Crystal record: LiYNiSn (F-43m)

This crystal was built from LiLuNiSn (F-43m) by replacing Lu by Y.

VASP relaxed the cell in PBEsol, with PBE PAW potentials (Li_sv, Ni, Y_sv, Sn_d), a 520 eV cutoff, Gaussian smearing of 0.1 eV. That geometry also served for the hybrid HSE06 (VASP) and PBEsol+SOC (VASP). A copy was also relaxed with the machine-learned potential PET-OMat-S.

Computing times, on virtual CPUs of a shared Intel Xeon server
Method | k-points | One run
PBEsol (VASP) | 9×9×9 | not given
PBEsol+SOC (VASP) | 9×9×9 | not given
r2SCAN (VASP) | 9×9×9 | not given
MS0 (VASP) | 9×9×9 | not given
HSE06 (VASP) | 8×8×8 | not given
PET-OMat-S | n/a | under 1 s on 1 CPU
PBEsol+DMFT (w2dynamics) | 16×16×16 | 5.6 min on 8 CPUs
One run is the wall time to compute the 4-atom cell from scratch, at fixed geometry with those k-points, plus any analysis of its bands, orbitals and charges, which differs between methods. HSE06 (VASP) takes its exact exchange from every second k-point along each axis. DMFT's k-points and times are for primitive cells, which can have fewer atoms, and one run covers its bands and all the iterations of its loop.

The properties listed below are for a state with no moment on Ni.

The crystal is cubic (F-43m). Its primitive cell in POSCAR format:
LiYNiSn
1.0
0 3.2335 3.2335
3.2335 0 3.2335
3.2335 3.2335 0
Li Ni Sn Y
1 1 1 1
Direct
0 0 0
0.5 0.5 0.5
0.25 0.25 0.25
0.75 0.75 0.75

Property | Method and value
Band gap (eV) | PBEsol gives 0.46, HSE06 gives 0.64, PBEsol+SOC gives 0.46
Formation energy (eV/atom) | PBEsol gives −0.639, PET-OMat-S gives −0.598
Volume per atom (Å³) | PBEsol gives 16.90, PET-OMat-S gives 17.58
Bulk modulus (GPa) | PET-OMat-S gives 82
Harmonic-mean electron mass (m_e) | PBEsol+SOC gives 0.796
Harmonic-mean hole mass (m_e) | PBEsol+SOC gives 0.32
Shear modulus (GPa) | PET-OMat-S gives 54
Debye temperature from elasticity (K) | PET-OMat-S gives 367
Highest TO phonon at Γ (cm⁻¹) | PET-OMat-S gives 360

In PBEsol the gap is indirect; the valence edge is mainly Y d; the conduction edge is mainly Ni d and Y d. Dynamical mean-field theory (PBEsol+DMFT in w2dynamics; U = 8.5 eV and J = 0.93 eV on Ni d) describes the paramagnet at 600 K. Such results depend on U and J, and a gap is typically 0.6 eV off. The paramagnet is an insulator, whose states are 43% Ni d just below the gap and 30% just above. It has a gap of about 0.4 eV and no large unscreened d moment.

At 0 K, PBEsol in the program ABINIT finds no imaginary vibration at the zone centre.